Relaxed structures: HfW2TiO8

A uniaxial stress strained HfW2TiO8 along [001]. Positive strain is tensile. Indices refer to the conventional cell of the ordered crystal (Cmmm). The atoms and the rest of the lattice relaxed, so that the only stress is the imposed one.

HfW2TiO8 (Cmmm), relaxed in PBE (SIESTA):
{"group": "Cmmm", "cell": {"a": 6.74, "b": 6.947, "c": 5.956}, "sites": [["Hf", "2b", 0, 0.5, 0], ["O", "4i", 0, 0.1883, 0], ["O", "4j", 0, 0.2184, 0.5], ["O", "8o", 0.2039, 0.5, 0.2603], ["Ti", "2c", 0, 0.5, 0.5], ["W", "4k", 0, 0, 0.2787]]}

HfW2TiO8 (Cmmm), -0.5% uniaxial strain along [001], relaxed in r2SCAN (VASP):
{"group": "Cmmm", "cell": {"a": 6.7, "b": 6.913, "c": 5.872}, "sites": [["Hf", "2b", 0, 0.5, 0], ["O", "4i", 0, 0.1905, 0], ["O", "4j", 0, 0.2209, 0.5], ["O", "8o", 0.2038, 0.5, 0.2591], ["Ti", "2c", 0, 0.5, 0.5], ["W", "4k", 0, 0, 0.2804]]}

HfW2TiO8 (Cmmm), -0.5% uniaxial strain along [001], relaxed in PBEsol (VASP):
{"group": "Cmmm", "cell": {"a": 6.693, "b": 6.889, "c": 5.853}, "sites": [["Hf", "2b", 0, 0.5, 0], ["O", "4i", 0, 0.1897, 0], ["O", "4j", 0, 0.2192, 0.5], ["O", "8o", 0.2049, 0.5, 0.2596], ["Ti", "2c", 0, 0.5, 0.5], ["W", "4k", 0, 0, 0.2777]]}

HfW2TiO8 (Cmmm), -0.5% uniaxial strain along [001], relaxed in PBE (SIESTA):
{"group": "Cmmm", "cell": {"a": 6.751, "b": 6.956, "c": 5.928}, "sites": [["Hf", "2b", 0, 0.5, 0], ["O", "4i", 0, 0.1886, 0], ["O", "4j", 0, 0.2186, 0.5], ["O", "8o", 0.2043, 0.5, 0.2603], ["Ti", "2c", 0, 0.5, 0.5], ["W", "4k", 0, 0, 0.2785]]}

HfW2TiO8 (Cmmm), +0.5% uniaxial strain along [001], relaxed in r2SCAN (VASP):
{"group": "Cmmm", "cell": {"a": 6.677, "b": 6.894, "c": 5.931}, "sites": [["Hf", "2b", 0, 0.5, 0], ["O", "4i", 0, 0.1898, 0], ["O", "4j", 0, 0.2203, 0.5], ["O", "8o", 0.2031, 0.5, 0.259], ["Ti", "2c", 0, 0.5, 0.5], ["W", "4k", 0, 0, 0.2807]]}

HfW2TiO8 (Cmmm), +0.5% uniaxial strain along [001], relaxed in PBEsol (VASP):
{"group": "Cmmm", "cell": {"a": 6.669, "b": 6.87, "c": 5.912}, "sites": [["Hf", "2b", 0, 0.5, 0], ["O", "4i", 0, 0.1888, 0], ["O", "4j", 0, 0.2187, 0.5], ["O", "8o", 0.2039, 0.5, 0.2595], ["Ti", "2c", 0, 0.5, 0.5], ["W", "4k", 0, 0, 0.278]]}

HfW2TiO8 (Cmmm), +0.5% uniaxial strain along [001], relaxed in PBE (SIESTA):
{"group": "Cmmm", "cell": {"a": 6.727, "b": 6.937, "c": 5.988}, "sites": [["Hf", "2b", 0, 0.5, 0], ["O", "4i", 0, 0.1879, 0], ["O", "4j", 0, 0.2181, 0.5], ["O", "8o", 0.2034, 0.5, 0.2602], ["Ti", "2c", 0, 0.5, 0.5], ["W", "4k", 0, 0, 0.2788]]}

HfW2TiO8 (Cmmm), +1% uniaxial strain along [001], relaxed in r2SCAN (VASP):
{"group": "Cmmm", "cell": {"a": 6.665, "b": 6.885, "c": 5.96}, "sites": [["Hf", "2b", 0, 0.5, 0], ["O", "4i", 0, 0.1894, 0], ["O", "4j", 0, 0.22, 0.5], ["O", "8o", 0.2027, 0.5, 0.259], ["Ti", "2c", 0, 0.5, 0.5], ["W", "4k", 0, 0, 0.2808]]}

HfW2TiO8 (Cmmm), +1% uniaxial strain along [001], relaxed in PBEsol (VASP):
{"group": "Cmmm", "cell": {"a": 6.657, "b": 6.86, "c": 5.942}, "sites": [["Hf", "2b", 0, 0.5, 0], ["O", "4i", 0, 0.1884, 0], ["O", "4j", 0, 0.2184, 0.5], ["O", "8o", 0.2035, 0.5, 0.2594], ["Ti", "2c", 0, 0.5, 0.5], ["W", "4k", 0, 0, 0.2781]]}

HfW2TiO8 (Cmmm), +1% uniaxial strain along [001], relaxed in PBE (SIESTA):
{"group": "Cmmm", "cell": {"a": 6.716, "b": 6.928, "c": 6.017}, "sites": [["Hf", "2b", 0, 0.5, 0], ["O", "4i", 0, 0.1876, 0], ["O", "4j", 0, 0.2178, 0.5], ["O", "8o", 0.2031, 0.5, 0.2602], ["Ti", "2c", 0, 0.5, 0.5], ["W", "4k", 0, 0, 0.2789]]}

HfW2TiO8 (Cmmm), +1% uniaxial strain along [001], other dimensions held, relaxed in r2SCAN (VASP):
{"group": "Cmmm", "cell": {"a": 6.686, "b": 6.905, "c": 5.96}, "sites": [["Hf", "2b", 0, 0.5, 0], ["O", "4i", 0, 0.1894, 0], ["O", "4j", 0, 0.2199, 0.5], ["O", "8o", 0.2028, 0.5, 0.259], ["Ti", "2c", 0, 0.5, 0.5], ["W", "4k", 0, 0, 0.2809]]}

HfW2TiO8 (Cmmm), +1% uniaxial strain along [001], other dimensions held, relaxed in PBEsol (VASP):
{"group": "Cmmm", "cell": {"a": 6.681, "b": 6.88, "c": 5.942}, "sites": [["Hf", "2b", 0, 0.5, 0], ["O", "4i", 0, 0.1883, 0], ["O", "4j", 0, 0.2183, 0.5], ["O", "8o", 0.2037, 0.5, 0.2595], ["Ti", "2c", 0, 0.5, 0.5], ["W", "4k", 0, 0, 0.2781]]}

HfW2TiO8 (Cmmm), +1% uniaxial strain along [001], other dimensions held, relaxed in PBE (SIESTA):
{"group": "Cmmm", "cell": {"a": 6.738, "b": 6.949, "c": 6.017}, "sites": [["Hf", "2b", 0, 0.5, 0], ["O", "4i", 0, 0.1875, 0], ["O", "4j", 0, 0.2176, 0.5], ["O", "8o", 0.2032, 0.5, 0.2601], ["Ti", "2c", 0, 0.5, 0.5], ["W", "4k", 0, 0, 0.2789]]}
